Relaxed structures: NaZnSb

One point defect at a time was put into strained NaZnSb: Na vacancy; Zn-on-Na antisite; Na interstitial. The perfect cell has 24 atoms. Its lattice was held, and the atoms relaxed.

NaZnSb (P4/nmm), under -1.5% of biaxial strain in the (001) plane, relaxed in PBEsol (VASP):
{"group": "P4/nmm", "origin": 2, "cell": {"a": 4.331, "c": 7.481}, "sites": [["Na", "2c", 0.25, 0.25, 0.6545], ["Sb", "2c", 0.25, 0.25, 0.2234], ["Zn", "2a", 0.25, 0.75, 0]]}

A neutral Na vacancy in NaZnSb (P4/nmm), under -1.5% of biaxial strain in the (001) plane, 24-atom cell, relaxed in PBEsol (VASP):
{"group": "I4mm", "cell": {"a": 8.663, "c": 14.963}, "sites": [["Na", "2a", 0, 0, 0.9233], ["Na", "4b", 0, 0.5, 0.4237], ["Na", "8c", 0.2469, 0.2469, 0.5745], ["Sb", "2a", 0, 0, 0.1374], ["Sb", "2a", 0, 0, 0.6317], ["Sb", "4b", 0, 0.5, 0.1419], ["Sb", "8c", 0.2482, 0.2482, 0.3617], ["Zn", "8d", 0, 0.2408, 0.7505], ["Zn", "8d", 0, 0.2467, 0.2518]]}

A neutral Zn-on-Na antisite in NaZnSb (P4/nmm), under -1.5% of biaxial strain in the (001) plane, 24-atom cell, relaxed in PBEsol (VASP):
{"group": "I4mm", "cell": {"a": 8.663, "c": 14.963}, "sites": [["Na", "2a", 0, 0, 0.919], ["Na", "4b", 0, 0.5, 0.4234], ["Na", "8c", 0.2474, 0.2474, 0.5756], ["Sb", "2a", 0, 0, 0.1342], ["Sb", "2a", 0, 0, 0.6346], ["Sb", "4b", 0, 0.5, 0.14], ["Sb", "8c", 0.243, 0.243, 0.3629], ["Zn", "2a", 0, 0, 0.4304], ["Zn", "8d", 0, 0.2464, 0.2478], ["Zn", "8d", 0, 0.2481, 0.7525]]}

A neutral Na interstitial in NaZnSb (P4/nmm), under -1.5% of biaxial strain in the (001) plane, 24-atom cell, relaxed in PBEsol (VASP):
{"group": "I-4m2", "cell": {"a": 8.663, "c": 14.963}, "sites": [["Na", "2c", 0, 0.5, 0.25], ["Na", "8i", 0, 0.2134, 0.3424], ["Na", "8i", 0, 0.2547, 0.8224], ["Sb", "8i", 0, 0.2413, 0.1172], ["Sb", "8i", 0, 0.2629, 0.6043], ["Zn", "2a", 0, 0, 0], ["Zn", "2b", 0, 0, 0.5], ["Zn", "4f", 0, 0.5, 0.0135], ["Zn", "8g", 0.2435, 0.2435, 0]]}
